MgSc3S (Pm-3m)

The starting structure is a calculated one from the Alexandria database (agm002520119).

How was it computed?
Structure relaxed by r2SCAN in our DFT code. Also run on that structure: v2-sregTM (VASP). Relaxed separately: PBEsol (our DFT code) and the machine-learned potential PET-OMAD-S.

Computing times, on virtual CPUs of a shared AMD EPYC server
Method | k-points | One run
r2SCAN (our DFT code) | 8×8×8 | 17 s on 1 CPU
r2SCAN (VASP) | 8×8×8 | not given
PBEsol (our DFT code) | 8×8×8 | 13 s on 1 CPU
v2-sregTM (VASP) | 8×8×8 | not given
r2SCAN+rVV10 (VASP) | 8×8×8 | not given
HISS (our DFT code) | 8×8×8 | 30 s on 6 CPUs
HSE06 (our DFT code) | 8×8×8 | 28 s on 6 CPUs
PET-OMAD-S | n/a | under 1 s on 1 CPU
One run is the wall time to compute the 5-atom cell from scratch, at fixed geometry with those k-points, plus any analysis of its bands, orbitals and charges, which differs between methods.

The formation energy's elemental references include the S8 molecule. v2-sregTM is a simplified and regularised form of Tao and Mo's meta-GGA. The density of states is a broadened average over interpolated bands, and can be 20% or more from the value at the Fermi level itself. The k-mesh alone can make changes of about 3% in the density of states, so its trend here is hardly resolved.

Where are the atoms?
data_MgSc3S
_symmetry_space_group_name_H-M 'Pm-3m'
_symmetry_Int_Tables_number 221
_cell_length_a 4.871
_cell_length_b 4.871
_cell_length_c 4.871
_cell_angle_alpha 90
_cell_angle_beta 90
_cell_angle_gamma 90
loop_
_atom_site_label
_atom_site_fract_x
_atom_site_fract_y
_atom_site_fract_z
Mg1 0 0 0
S1 0.5 0.5 0.5
Sc1 0 0.5 0.5

What does the calculation predict?
Formation energy (eV/atom): r2SCAN gives −0.822, PBEsol gives −0.767, PET-OMAD-S gives −0.792
Bulk modulus (GPa): PBEsol gives 73, PET-OMAD-S gives 68
Density of states within 0.4 eV of E_F (states/eV per atom): r2SCAN gives 0.74, PBEsol gives 0.87, v2-sregTM gives 0.82
Shear modulus (GPa): PBEsol gives 49, PET-OMAD-S gives 43

What is known of its stability?
At 0 K, PBEsol finds no imaginary vibration at the zone centre, though PET-OMAD-S finds it unstable, with imaginary vibration in a supercell of 40 atoms (down to 28i cm⁻¹).